Orthorhombic AuAsS from first principles

The starting structure is a calculated one from the Alexandria database (agm002237672).

We optimised the atoms and lattice with plane-wave HSE06 in VASP, keeping the symmetry. For comparison we relaxed it with r2SCAN (VASP) and PBEsol (VASP).

Computing times, on virtual CPUs of a shared AMD EPYC server
Method | k-points | One run
HSE06 (VASP) | 2×3×3 | 13 min on 12 CPUs
PBEsol (VASP) | 4×5×6 | 4.8 min on 1 CPU
r2SCAN (VASP) | 4×5×6 | 3.4 min on 4 CPUs
TASK (VASP) | 4×5×6 | 4.2 min on 2 CPUs
HSEsol (VASP) | 2×3×3 | 5.2 min on 16 CPUs
One run is the wall time to compute the 12-atom cell from scratch, at fixed geometry with those k-points, plus any analysis of its bands, orbitals and charges, which differs between methods. Semilocal runs correct the energies, forces and stresses of HSE06 (VASP) for a coarse k-mesh, and a single run's time leaves them out.

The formation energy's elemental references include the S8 molecule. The HSE06 k-mesh is coarse, which can put its gap about 0.05 eV off.

The crystal is orthorhombic (Pca21). Its primitive cell in extended XYZ format, in Å:
12
Lattice="8.707 0 0 0 5.8066 0 0 0 5.6272" pbc="T T T"
S 0.684 2.081 5.045
S 8.023 3.726 2.231
S 3.669 2.081 2.231
S 5.038 3.726 5.045
As 0.797 5.007 3.364
As 7.91 0.8 0.55
As 3.557 5.007 0.55
As 5.15 0.8 3.364
Au 0.013 4.347 5.626
Au 8.694 1.459 2.812
Au 4.34 4.347 2.812
Au 4.367 1.459 5.626

At 0 K, PBEsol finds no imaginary vibration at the zone centre.

Property | HSE06 | r2SCAN | PBEsol
Band gap (eV) | 1.40 | 0.78 | 0.20
Formation energy (eV/atom) | −0.082 | −0.138 | −0.093
Volume per atom (Å³) | 23.71 | 22.87 | 21.39
Bulk modulus (GPa) | n/a | n/a | 43
Shear modulus (GPa) | n/a | n/a | 20
Debye temperature from elasticity (K) | n/a | n/a | 189
Highest phonon at Γ (cm⁻¹) | n/a | n/a | 353

In HSE06 the gap is indirect. The machine-learned potential MACE-MPA-0 has no result, as it relaxes the parent to another structure.